Relaxed structures: SnSiGe2

Shear strain was applied to SnSiGe2 between [001] and [010]. The strain is the decrease of the right angle between them, in hundredths of a radian. Indices refer to the conventional cell of the ordered crystal (Pm). On the cubic axes of the simpler crystal in which Si and Sn aren't told apart, [001] is of the type <111> and [010] is of the type <110>. Only the atoms relaxed in the strained cells.

SnSiGe2 (Pm), relaxed in PBE (VASP):
{"group": "Pm", "cell": {"a": 7.237, "b": 4.167, "c": 10.187, "beta": 90.09}, "sites": [["Ge", "1a", 0.0222, 0, 0.2311], ["Ge", "1a", 0.3108, 0, 0.5829], ["Ge", "1a", 0.6857, 0, 0.9282], ["Ge", "1b", 0.1542, 0.5, 0.9058], ["Ge", "1b", 0.478, 0.5, 0.27], ["Ge", "1b", 0.8533, 0.5, 0.5831], ["Si", "1a", 0.0096, 0, 0.9912], ["Si", "1a", 0.3232, 0, 0.3413], ["Si", "1b", 0.1644, 0.5, 0.6661], ["Sn", "1a", 0.6649, 0, 0.6672], ["Sn", "1b", 0.4944, 0.5, 0.0092], ["Sn", "1b", 0.8393, 0.5, 0.3241]]}

SnSiGe2 (Pm), +1.5% shear strain between [001] and [010], relaxed in PBE (VASP):
12
Lattice="-0.0137 -0.0001 -7.237 0.0312 4.1658 0 10.1882 0.0764 -0.0072" pbc="T T T"
Ge 5.945 2.133 -6.18
Sn 3.307 2.101 -6.076
Ge 9.447 0.074 -4.97
Sn 6.82 4.213 -4.817
Sn 0.102 2.079 -3.578
Ge 2.759 2.109 -3.461
Si 3.472 0.027 -2.341
Ge 5.934 0.046 -2.254
Si 6.8 2.131 -1.195
Ge 9.242 2.154 -1.122
Ge 2.354 0.02 -0.162
Si 10.13 4.238 -0.076

SnSiGe2 (Pm), +3% shear strain between [001] and [010], relaxed in PBE (VASP):
12
Lattice="-0.0137 -0.0003 -7.237 0.0625 4.1658 0 10.1882 0.1528 -0.0072" pbc="T T T"
Ge 5.961 2.182 -6.18
Sn 3.323 2.12 -6.076
Ge 9.447 0.148 -4.97
Sn 6.851 4.261 -4.817
Sn 0.118 2.075 -3.578
Ge 2.775 2.135 -3.461
Si 3.472 0.053 -2.342
Ge 5.934 0.093 -2.254
Si 6.815 2.178 -1.195
Ge 9.257 2.225 -1.122
Ge 2.354 0.04 -0.162
Si 10.161 4.311 -0.076

SnSiGe2 (Pm), +4.5% shear strain between [001] and [010], relaxed in PBE (VASP):
12
Lattice="-0.0137 -0.0004 -7.237 0.0937 4.1658 -0.0001 10.1882 0.2292 -0.0072" pbc="T T T"
Ge 5.977 2.232 -6.179
Sn 3.339 2.138 -6.076
Ge 9.447 0.221 -4.97
Sn 6.882 4.309 -4.817
Sn 0.133 2.07 -3.578
Ge 2.79 2.161 -3.461
Si 3.472 0.08 -2.342
Ge 5.934 0.139 -2.254
Si 6.831 2.226 -1.194
Ge 9.273 2.296 -1.122
Ge 2.354 0.06 -0.162
Si 10.192 4.384 -0.076
